Relaxed structures: Ba2AlTaO6

In Ba2AlTaO6, one Al atom in 4 was replaced by Si, Sn or Pb. All runs used one cell of 40 atoms, in which the atoms and the lattice relaxed.

Ba2AlTaO6 (P4/mmm), relaxed in PBE (VASP):
{"group": "P4/mmm", "cell": {"a": 4.032, "c": 8.091}, "sites": [["Al", "1b", 0, 0, 0.5], ["Ba", "2h", 0.5, 0.5, 0.2753], ["O", "2e", 0, 0.5, 0.5], ["O", "2f", 0, 0.5, 0], ["O", "2g", 0, 0, 0.2459], ["Ta", "1a", 0, 0, 0]]}

Ba2AlTaO6 (P4/mmm), relaxed in r2SCAN+rVV10 (VASP):
{"group": "P4/mmm", "cell": {"a": 3.999, "c": 7.985}, "sites": [["Al", "1b", 0, 0, 0.5], ["Ba", "2h", 0.5, 0.5, 0.2744], ["O", "2e", 0, 0.5, 0.5], ["O", "2f", 0, 0.5, 0], ["O", "2g", 0, 0, 0.2472], ["Ta", "1a", 0, 0, 0]]}

Si substituting for Al in Ba2AlTaO6 (P4/mmm), 1 in 4, spin-polarized, relaxed in PBE (VASP):
{"group": "Fmm2", "cell": {"a": 11.488, "b": 15.855, "c": 11.497}, "sites": [["Al", "4a", 0, 0, 0.259], ["Al", "8d", 0.2353, 0, 0.5142], ["Ba", "8c", 0, 0.1117, 0.9994], ["Ba", "8c", 0, 0.1191, 0.5], ["Ba", "16e", 0.2497, 0.1153, 0.7542], ["O", "8c", 0, 0.1233, 0.2517], ["O", "8c", 0, 0.1251, 0.7444], ["O", "8d", 0.1108, 0, 0.8538], ["O", "8d", 0.114, 0, 0.6295], ["O", "8d", 0.1258, 0, 0.3801], ["O", "8d", 0.1327, 0, 0.122], ["O", "16e", 0.125, 0.2488, 0.8759], ["O", "16e", 0.1252, 0.2483, 0.1256], ["O", "16e", 0.247, 0.1236, 0.5017], ["Si", "4a", 0, 0, 0.7479], ["Ta", "8b", 0.25, 0.25, 0.0019], ["Ta", "8c", 0, 0.2497, 0.2502]]}

Sn substituting for Al in Ba2AlTaO6 (P4/mmm), 1 in 4, spin-polarized, relaxed in PBE (VASP):
{"group": "I4/mmm", "cell": {"a": 8.131, "c": 16.216}, "sites": [["Al", "2b", 0, 0, 0.5], ["Al", "4c", 0, 0.5, 0], ["Ba", "16m", 0.2456, 0.2456, 0.384], ["O", "4e", 0, 0, 0.1295], ["O", "4e", 0, 0, 0.3749], ["O", "8g", 0, 0.5, 0.1266], ["O", "8i", 0, 0.2587, 0], ["O", "8j", 0, 0.2496, 0.5], ["O", "16n", 0, 0.2495, 0.2513], ["Sn", "2a", 0, 0, 0], ["Ta", "4d", 0, 0.5, 0.25], ["Ta", "4e", 0, 0, 0.2526]]}

Pb substituting for Al in Ba2AlTaO6 (P4/mmm), 1 in 4, spin-polarized, relaxed in PBE (VASP):
40
Lattice="0 8.1536 0.0146 -8.0734 0 0 4.0367 4.0917 8.7287" pbc="T T T"
O -4.039 4.018 1.903
O -0.002 4.032 1.856
O -4.039 8.192 1.858
O -0.002 8.218 1.879
Ba -6.017 2.139 2.466
Ba -2.062 2.139 2.466
Ba -5.933 6.031 2.549
Ba -2.145 6.031 2.549
O -0.002 2.26 4.336
O -0.002 5.864 4.311
O -5.743 8.14 4.317
O -2.335 8.14 4.317
O -4.039 5.812 4.421
Pb -0.002 8.162 4.379
O -4.039 2.159 4.473
O -2.011 4.021 4.497
O 2.006 4.021 4.497
Al -4.039 4.023 4.723
Al -0.002 4.066 4.7
Al -4.039 8.482 4.744
Ba -2.083 6.114 6.363
Ba 2.078 6.114 6.363
Ba -1.985 10.264 6.495
Ba 1.98 10.264 6.495
O -4.039 4.031 6.616
O -0.002 4.084 6.583
O -4.039 8.25 6.576
O -0.002 8.171 6.694
O -4.039 6.133 8.528
O -2.025 4.094 8.571
O 2.02 4.094 8.571
O -0.002 6.13 8.608
O -2.023 8.163 8.634
O 2.018 8.163 8.634
O -4.039 10.212 8.641
Ta -4.039 4.114 8.675
Ta -0.002 4.143 8.696
Ta -4.039 8.2 8.703
Ta -0.002 8.186 8.699
O -0.002 10.203 8.662

Pb substituting for Al in Ba2AlTaO6 (P4/mmm), 1 in 4, spin-polarized, relaxed in r2SCAN+rVV10 (VASP):
40
Lattice="0 8.0791 0.0059 -8.0264 0 0 4.0132 4.0455 8.445" pbc="T T T"
Ta -4.016 4.042 0.017
O -0.002 4.025 1.874
O -4.016 8.118 1.873
O -0.002 8.115 1.852
O -4.016 3.996 1.955
Ba -5.989 2.092 2.334
Ba -2.042 2.092 2.334
Ba -5.928 5.995 2.389
Ba -2.103 5.995 2.389
O -0.002 2.237 4.2
O -0.002 5.816 4.186
O -5.75 8.076 4.188
O -2.281 8.076 4.188
Pb -0.002 8.077 4.208
O -4.016 2.103 4.297
O -2.021 3.995 4.297
O 2.017 3.995 4.297
O -4.016 5.839 4.273
Al -4.016 4.004 4.443
Al -0.002 4.028 4.466
Al -4.016 8.322 4.502
Ba -2.058 6.047 6.142
Ba 2.054 6.047 6.142
Ba -1.986 10.145 6.224
Ba 1.982 10.145 6.224
O -4.016 4.002 6.369
O -0.002 4.041 6.365
O -4.016 8.144 6.36
O -0.002 8.094 6.499
O -2.012 4.053 8.326
O 2.007 4.053 8.326
O -4.016 6.073 8.302
Ta -4.016 4.047 8.374
Ta -0.002 4.072 8.43
O -0.002 6.069 8.388
Ta -4.016 8.098 8.434
O -2.009 8.088 8.41
O 2.004 8.088 8.41
O -4.016 10.113 8.365
O -0.002 10.107 8.433
